Relaxed structures: Sc5Pd4Zn

One point defect at a time was put into Sc5Pd4Zn: Zn vacancy; Sc-on-Zn antisite; Pd vacancy (site 2 of 2). The perfect cell has 40 atoms. Its lattice was held, and the atoms relaxed.

Sc5Pd4Zn (P4/mmm), relaxed in PBEsol:
{"group": "P4/mmm", "cell": {"a": 3.267, "c": 16.412}, "sites": [["Pd", "2h", 0.5, 0.5, 0.1001], ["Pd", "2h", 0.5, 0.5, 0.3004], ["Sc", "1a", 0, 0, 0], ["Sc", "2g", 0, 0, 0.1992], ["Sc", "2g", 0, 0, 0.3976], ["Zn", "1d", 0.5, 0.5, 0.5]]}

A neutral Zn vacancy in Sc5Pd4Zn (P4/mmm), 40-atom cell, relaxed in r2SCAN:
{"group": "I4/mmm", "cell": {"a": 6.586, "c": 33.159}, "sites": [["Pd", "4e", 0, 0, 0.0936], ["Pd", "4e", 0, 0, 0.2024], ["Pd", "4e", 0, 0, 0.3018], ["Pd", "4e", 0, 0, 0.3967], ["Pd", "8g", 0, 0.5, 0.0992], ["Pd", "8g", 0, 0.5, 0.1995], ["Sc", "8f", 0.25, 0.25, 0.25], ["Sc", "16m", 0.2443, 0.2443, 0.4502], ["Sc", "16m", 0.2476, 0.2476, 0.1498], ["Zn", "2a", 0, 0, 0], ["Zn", "4c", 0, 0.5, 0]]}

A neutral Zn vacancy in Sc5Pd4Zn (P4/mmm), 40-atom cell, relaxed in PBEsol:
{"group": "I4/mmm", "cell": {"a": 6.535, "c": 32.825}, "sites": [["Pd", "4e", 0, 0, 0.0935], ["Pd", "4e", 0, 0, 0.2024], ["Pd", "4e", 0, 0, 0.3017], ["Pd", "4e", 0, 0, 0.3962], ["Pd", "8g", 0, 0.5, 0.099], ["Pd", "8g", 0, 0.5, 0.1995], ["Sc", "8f", 0.25, 0.25, 0.25], ["Sc", "16m", 0.2439, 0.2439, 0.4502], ["Sc", "16m", 0.2473, 0.2473, 0.1497], ["Zn", "2a", 0, 0, 0], ["Zn", "4c", 0, 0.5, 0]]}

A neutral Sc-on-Zn antisite in Sc5Pd4Zn (P4/mmm), 40-atom cell, relaxed in r2SCAN:
{"group": "I4/mmm", "cell": {"a": 6.586, "c": 33.159}, "sites": [["Pd", "4e", 0, 0, 0.1063], ["Pd", "4e", 0, 0, 0.2002], ["Pd", "4e", 0, 0, 0.2985], ["Pd", "4e", 0, 0, 0.4051], ["Pd", "8g", 0, 0.5, 0.1029], ["Pd", "8g", 0, 0.5, 0.2007], ["Sc", "2b", 0, 0, 0.5], ["Sc", "8f", 0.25, 0.25, 0.25], ["Sc", "16m", 0.2414, 0.2414, 0.0541], ["Sc", "16m", 0.2472, 0.2472, 0.3482], ["Zn", "2a", 0, 0, 0], ["Zn", "4c", 0, 0.5, 0]]}

A neutral Sc-on-Zn antisite in Sc5Pd4Zn (P4/mmm), 40-atom cell, relaxed in PBEsol:
{"group": "I4/mmm", "cell": {"a": 6.535, "c": 32.825}, "sites": [["Pd", "4e", 0, 0, 0.1058], ["Pd", "4e", 0, 0, 0.2003], ["Pd", "4e", 0, 0, 0.2988], ["Pd", "4e", 0, 0, 0.4028], ["Pd", "8g", 0, 0.5, 0.1026], ["Pd", "8g", 0, 0.5, 0.2007], ["Sc", "2b", 0, 0, 0.5], ["Sc", "8f", 0.25, 0.25, 0.25], ["Sc", "16m", 0.2426, 0.2426, 0.0536], ["Sc", "16m", 0.2477, 0.2477, 0.3484], ["Zn", "2a", 0, 0, 0], ["Zn", "4c", 0, 0.5, 0]]}

A neutral Pd vacancy (site 2 of 2) in Sc5Pd4Zn (P4/mmm), 40-atom cell, relaxed in r2SCAN:
{"group": "I4mm", "cell": {"a": 6.586, "c": 33.159}, "sites": [["Pd", "2a", 0, 0, 0.1034], ["Pd", "2a", 0, 0, 0.2003], ["Pd", "2a", 0, 0, 0.2976], ["Pd", "2a", 0, 0, 0.5954], ["Pd", "2a", 0, 0, 0.7013], ["Pd", "2a", 0, 0, 0.8043], ["Pd", "2a", 0, 0, 0.9016], ["Pd", "4b", 0, 0.5, 0.1], ["Pd", "4b", 0, 0.5, 0.2001], ["Pd", "4b", 0, 0.5, 0.3001], ["Pd", "4b", 0, 0.5, 0.3995], ["Sc", "8c", 0.2459, 0.2459, 0.4477], ["Sc", "8c", 0.2474, 0.2474, 0.0512], ["Sc", "8c", 0.2474, 0.2474, 0.3502], ["Sc", "8c", 0.2484, 0.2484, 0.6506], ["Sc", "8c", 0.2491, 0.2491, 0.7504], ["Zn", "2a", 0, 0, 0.5007], ["Zn", "2a", 0, 0, 0.9962], ["Zn", "4b", 0, 0.5, 0.4995]]}

A neutral Pd vacancy (site 2 of 2) in Sc5Pd4Zn (P4/mmm), 40-atom cell, relaxed in PBEsol:
{"group": "I4mm", "cell": {"a": 6.535, "c": 32.825}, "sites": [["Pd", "2a", 0, 0, 0.1036], ["Pd", "2a", 0, 0, 0.2002], ["Pd", "2a", 0, 0, 0.2973], ["Pd", "2a", 0, 0, 0.5952], ["Pd", "2a", 0, 0, 0.7012], ["Pd", "2a", 0, 0, 0.8043], ["Pd", "2a", 0, 0, 0.9014], ["Pd", "4b", 0, 0.5, 0.1], ["Pd", "4b", 0, 0.5, 0.2002], ["Pd", "4b", 0, 0.5, 0.3004], ["Pd", "4b", 0, 0.5, 0.3996], ["Sc", "8c", 0.2455, 0.2455, 0.4479], ["Sc", "8c", 0.2471, 0.2471, 0.3503], ["Sc", "8c", 0.2471, 0.2471, 0.051], ["Sc", "8c", 0.2483, 0.2483, 0.6505], ["Sc", "8c", 0.249, 0.249, 0.7504], ["Zn", "2a", 0, 0, 0.501], ["Zn", "2a", 0, 0, 0.996], ["Zn", "4b", 0, 0.5, 0.4994]]}
